Relaxed structures: PdGe

One point defect at a time was put into PdGe: Ge vacancy; Ge-on-Pd antisite; B interstitial. The perfect cell has 32 atoms. Its lattice was held, and the atoms relaxed.

A neutral Ge vacancy in PdGe (Pnma), 32-atom cell, relaxed in r2SCAN:
31
Lattice="-5.7386 0 -6.271 5.7386 0 -6.271 5.7386 -7.1762 0" pbc="T T T"
Pd -0.012 -0.89 -11.33
Pd 2.844 -4.485 -10.603
Ge 6.819 -6.268 -9.904
Ge 0.989 -2.753 -9.859
Ge 4.668 -4.485 -8.91
Ge -1.066 -0.954 -8.907
Pd 2.881 -6.281 -8.199
Pd 8.62 -6.327 -8.201
Pd 2.881 -2.689 -8.199
Pd 5.738 -6.307 -7.489
Pd 0.059 -2.704 -7.46
Pd 5.738 -2.663 -7.489
Ge 1.789 -4.485 -6.755
Ge 7.582 -4.485 -6.842
Ge -3.944 -0.887 -6.764
Ge 1.794 -0.907 -6.764
Ge 9.667 -6.265 -5.813
Ge -1.81 -2.706 -5.813
Ge 3.967 -6.256 -5.735
Ge 3.967 -2.714 -5.735
Pd -0.05 -4.485 -5.08
Pd 5.783 -4.485 -5.126
Pd -0.012 -0.904 -5.059
Pd 2.869 -4.485 -4.357
Pd -2.893 -0.91 -4.339
Pd 2.845 -0.884 -4.339
Ge 6.727 -6.218 -3.588
Ge 1.08 -2.703 -3.634
Ge -1.066 -0.84 -2.636
Pd 2.882 -2.644 -1.93
Pd 5.798 -6.267 -1.189

A neutral Ge vacancy in PdGe (Pnma), 32-atom cell, relaxed in PBEsol:
31
Lattice="-5.7079 0 -6.1981 5.7079 0 -6.1981 5.7079 -7.1572 0" pbc="T T T"
Pd -0.023 -0.882 -11.213
Pd 2.817 -4.473 -10.47
Ge 6.782 -6.25 -9.8
Ge 0.976 -2.747 -9.757
Ge 4.648 -4.473 -8.793
Ge -1.055 -0.948 -8.789
Pd 2.878 -6.262 -8.117
Pd 8.592 -6.298 -8.119
Pd 2.878 -2.684 -8.117
Pd 5.719 -6.292 -7.388
Pd 0.063 -2.716 -7.37
Pd 5.719 -2.654 -7.388
Ge 7.539 -4.473 -6.776
Ge 1.796 -4.473 -6.676
Ge -3.919 -0.884 -6.704
Ge 1.789 -0.906 -6.704
Ge 3.936 -6.244 -5.652
Ge 9.61 -6.248 -5.735
Ge -1.806 -2.698 -5.735
Ge 3.936 -2.702 -5.652
Pd 5.736 -4.473 -5.08
Pd -0.058 -4.473 -5.027
Pd -0.023 -0.907 -5.015
Pd 2.856 -4.473 -4.272
Pd -2.891 -0.915 -4.275
Pd 2.817 -0.874 -4.275
Ge 6.684 -6.199 -3.559
Ge 1.074 -2.696 -3.602
Ge -1.055 -0.841 -2.591
Pd 2.884 -2.649 -1.921
Pd 5.771 -6.231 -1.172

A neutral Ge-on-Pd antisite in PdGe (Pnma), 32-atom cell, relaxed in r2SCAN:
32
Lattice="-5.7386 0 -6.271 5.7386 0 -6.271 5.7386 -7.1762 0" pbc="T T T"
Pd -0.043 -0.84 -11.35
Pd 2.863 -4.485 -10.636
Ge 6.824 -6.276 -9.921
Ge 1.029 -2.623 -9.852
Ge 4.696 -4.485 -8.932
Ge -1.048 -0.9 -8.932
Pd 2.913 -6.257 -8.209
Pd 8.626 -6.346 -8.222
Pd 2.913 -2.713 -8.209
Pd 5.767 -6.302 -7.509
Pd 0.031 -2.697 -7.454
Pd 5.767 -2.668 -7.509
Ge 1.837 -4.485 -6.758
Ge 7.597 -4.485 -6.827
Ge -3.948 -0.886 -6.754
Ge 1.79 -0.908 -6.754
Ge 3.898 -6.371 -5.806
Ge 9.662 -6.26 -5.788
Ge -1.815 -2.71 -5.788
Ge 3.898 -2.599 -5.806
Pd 0.003 -4.485 -5.076
Pd -0.043 -0.954 -5.079
Ge 5.744 -4.485 -4.969
Pd 2.897 -4.485 -4.359
Pd -2.912 -0.954 -4.326
Pd 2.826 -0.84 -4.326
Ge 6.768 -6.347 -3.581
Ge 1.086 -2.695 -3.65
Ge -1.048 -0.894 -2.661
Ge 4.584 -4.485 -2.492
Pd 2.887 -2.624 -1.951
Pd 5.77 -6.273 -1.183

A neutral Ge-on-Pd antisite in PdGe (Pnma), 32-atom cell, relaxed in PBEsol:
32
Lattice="-5.7079 0 -6.1981 5.7079 0 -6.1981 5.7079 -7.1572 0" pbc="T T T"
Pd -0.052 -0.867 -11.222
Pd 2.827 -4.473 -10.502
Ge 6.774 -6.268 -9.807
Ge 1.021 -2.654 -9.757
Ge 4.666 -4.473 -8.824
Ge -1.023 -0.868 -8.8
Pd 8.602 -6.345 -8.152
Pd 2.903 -6.245 -8.122
Pd 2.903 -2.702 -8.122
Pd 5.74 -6.229 -7.362
Pd 0.048 -2.686 -7.359
Pd 5.74 -2.718 -7.362
Ge 7.642 -4.473 -6.784
Ge 1.826 -4.473 -6.686
Ge -3.931 -0.899 -6.689
Ge 1.777 -0.89 -6.689
Ge 3.832 -6.362 -5.713
Ge 9.619 -6.252 -5.711
Ge -1.797 -2.695 -5.711
Ge 3.832 -2.585 -5.713
Pd -0.011 -4.473 -5.026
Ge 5.679 -4.473 -5.042
Pd -0.052 -0.923 -5.024
Pd 2.857 -4.473 -4.283
Pd -2.906 -0.967 -4.255
Pd 2.802 -0.822 -4.255
Ge 6.729 -6.293 -3.559
Ge 1.066 -2.678 -3.609
Ge -1.023 -0.921 -2.602
Ge 4.587 -4.473 -2.482
Pd 2.894 -2.601 -1.954
Pd 5.756 -6.261 -1.161

A neutral B interstitial in PdGe (Pnma), 32-atom cell, relaxed in r2SCAN:
33
Lattice="-5.7386 0 -6.271 5.7386 0 -6.271 5.7386 -7.1762 0" pbc="T T T"
Pd -0.052 -0.834 -11.334
Pd 2.828 -4.709 -10.618
B 2.741 -2.677 -10.255
Ge 6.749 -6.224 -9.856
Ge 0.745 -2.677 -9.836
Ge 4.685 -4.477 -8.882
Ge -1.092 -0.866 -8.872
Pd 8.626 -6.284 -8.177
Pd 2.887 -6.247 -8.177
Pd 2.891 -2.677 -8.143
Pd 5.771 -6.282 -7.434
Pd 0.028 -2.677 -7.428
Pd 5.762 -2.677 -7.425
Ge 7.522 -4.5 -6.752
Ge -3.955 -0.855 -6.752
Ge 1.81 -4.475 -6.713
Ge 1.81 -0.88 -6.713
Ge 9.675 -6.333 -5.809
Ge 3.936 -6.197 -5.809
Ge -1.795 -2.677 -5.74
Ge 3.931 -2.677 -5.718
Pd 5.686 -4.521 -5.063
Pd -0.021 -4.452 -5.038
Pd -0.021 -0.903 -5.038
Pd 2.827 -4.476 -4.285
Pd 2.827 -0.878 -4.285
Pd -2.91 -0.646 -4.347
Ge 6.749 -6.307 -3.585
Ge 1.058 -2.677 -3.587
Ge 4.646 -4.489 -2.601
Ge -1.053 -0.877 -2.611
Pd 2.871 -2.677 -1.849
Pd 5.771 -6.248 -1.163

A neutral B interstitial in PdGe (Pnma), 32-atom cell, relaxed in PBEsol:
33
Lattice="-5.7079 0 -6.1981 5.7079 0 -6.1981 5.7079 -7.1572 0" pbc="T T T"
Pd -0.059 -0.833 -11.212
Pd 2.797 -4.692 -10.481
B 2.766 -2.67 -10.144
Ge 6.699 -6.206 -9.746
Ge 0.759 -2.67 -9.742
Ge 4.659 -4.46 -8.764
Ge -1.08 -0.861 -8.757
Pd 8.588 -6.262 -8.091
Pd 2.88 -6.236 -8.091
Pd 2.881 -2.67 -8.05
Pd 5.749 -6.263 -7.335
Pd 0.051 -2.67 -7.339
Pd 5.737 -2.67 -7.32
Ge 7.489 -4.482 -6.685
Ge -3.927 -0.859 -6.685
Ge 1.805 -4.469 -6.641
Ge 1.805 -0.871 -6.641
Ge 9.616 -6.313 -5.728
Ge 3.909 -6.185 -5.728
Ge -1.778 -2.67 -5.699
Ge 3.903 -2.67 -5.627
Pd 5.649 -4.507 -5.014
Pd -0.041 -4.447 -4.996
Pd -0.041 -0.894 -4.996
Pd -2.911 -0.648 -4.282
Pd 2.798 -4.469 -4.219
Pd 2.798 -0.871 -4.219
Ge 1.037 -2.67 -3.562
Ge 6.699 -6.292 -3.548
Ge 4.628 -4.479 -2.559
Ge -1.048 -0.881 -2.566
Pd 2.866 -2.67 -1.854
Pd 5.749 -6.234 -1.137
